Computed properties of Sr2NiO4 (I4/mmm)

Sr2NiO4 was derived from Ba2NiO4 (I4/mmm) by replacing Ba by Sr.

We optimised the atoms and lattice with plane-wave PBEsol in VASP, keeping the symmetry. We then ran r2SCAN (VASP), v2-sregTM (VASP) and the hybrid sX-LDA (VASP) on the result.

Computing times, on virtual CPUs of a shared Intel Xeon server
Method | k-points | One run
PBEsol (VASP) | 9×9×9 | 2.8 min on 2 CPUs
r2SCAN (VASP) | 9×9×9 | 13 min on 2 CPUs
v2-sregTM (VASP) | 9×9×9 | 8 min on 2 CPUs
sX-LDA (VASP) | 5×5×5 | 48 min on 16 CPUs
HSE06 (VASP) | 5×5×5 | 16 min on 16 CPUs
One run is the wall time to compute the 7-atom cell from scratch, at fixed geometry with those k-points, plus any analysis of its bands, orbitals and charges, which differs between methods.

v2-sregTM is a simplified and regularised form of Tao and Mo's meta-GGA. sX-LDA is the LDA with full exact exchange under Thomas-Fermi (exponential) screening. This is VASP's form of it, with one range for all crystals, so its errors needn't be those of other published forms. The density of states is a broadened average over interpolated bands, and can be 20% or more from the value at the Fermi level itself. The spins were started parallel. A review of the runs doubts the spin moment per atom from r2SCAN (VASP), as the run may have ended in a false, metastable or unconverged electronic or spin state.

The crystal is tetragonal (I4/mmm). Its primitive cell in extended XYZ format, in Å:
7
Lattice="-3.7826 0 0 0 3.7826 0 1.8913 -1.8913 -6.1347" pbc="T T T"
O 0 1.891 0
O -1.891 0 0
O -1.891 1.891 -4.22
O 0 0 -1.914
Ni 0 0 0
Sr -1.891 1.891 -1.741
Sr 0 0 -4.393

In PBEsol an antiparallel order lies 6 meV per Ni atom lower.

Property | Method and value
Formation energy (eV/atom) | PBEsol gives −2.048
Spin moment per atom (μB) | PBEsol gives 0.06, r2SCAN gives 0.00, v2-sregTM gives 0.06, sX-LDA gives 0.00
Volume per atom (Å³) | PBEsol gives 12.54
Density of states within 0.4 eV of E_F (states/eV per atom) | PBEsol gives 1.00, r2SCAN gives 0.76, v2-sregTM gives 0.87

It has no band gap in PBEsol, and the states at the Fermi level are mainly O p and Ni d.